Crystal record: NiPdAu2In (P3m1)

This crystal was modelled from CoPdAu2In (P3m1; itself made from Au3In2 by substitution) by replacing Co by Ni.

Our DFT code relaxed the cell in PBEsol, with our DFT code's soft PAW datasets, plane waves to 420 eV, Gaussian smearing of 0.1 eV. That geometry also served for r2SCAN (VASP). A copy was also relaxed with the hybrid HSE06 (our DFT code) and the machine-learned potential PET-OMat-S.

Computing times, on virtual CPUs of a shared AMD EPYC server
Method | k-points | One run
PBEsol (our DFT code) | 9×9×3 | 57 s on 1 CPU
r2SCAN (VASP) | 9×9×3 | not given
mTASK (VASP) | 9×9×3 | not given
HSE06 (our DFT code) | 9×9×3 | 93 s on 8 CPUs
PET-OMat-S | n/a | under 1 s on 1 CPU
One run is the wall time to compute the 10-atom cell from scratch, at fixed geometry with those k-points, plus any analysis of its bands, orbitals and charges, which differs between methods.

The properties listed below are for a state with no moment on Ni. HSE06 tends to make a metal's bands too wide and its moments too large, so a GGA is often nearer to measurement. The density of states is a broadened average over interpolated bands, and can be 20% or more from the value at the Fermi level itself.

The crystal is trigonal (P3m1). Its 10-atom cell in JSON:
{"lattice_angstrom": [[0.0, 3.6551, 2.1103], [0.0, -3.6551, 2.1103], [11.238, 0.0, 0.0]], "species": ["Ni", "Ni", "Pd", "Pd", "In", "In", "Au", "Au", "Au", "Au"], "fractional": [[0.3333, 0.6667, 0.9006], [0.3333, 0.6667, 0.4006], [0.6667, 0.3333, 0.331], [0.6667, 0.3333, 0.831], [0.0, 0.0, 0.2174], [0.0, 0.0, 0.7174], [0.0, 0.0, 0.4669], [0.6667, 0.3333, 0.0842], [0.0, 0.0, 0.9669], [0.6667, 0.3333, 0.5842]]}

Method | Formation energy (eV/atom) | Volume per atom (Å³) | Bulk modulus (GPa) | Density of states within 0.4 eV of E_F (states/eV per atom)
PBEsol | −0.053 | 17.34 | n/a | 0.71
HSE06 | −0.087 | 17.79 | n/a | 0.39
PET-OMat-S | −0.084 | 18.24 | 117 | n/a
r2SCAN | n/a | n/a | n/a | 0.61

It has no band gap in PBEsol. It has none in HSE06 either.

At 0 K, PET-OMat-S finds no imaginary vibration in a supercell of 40 atoms.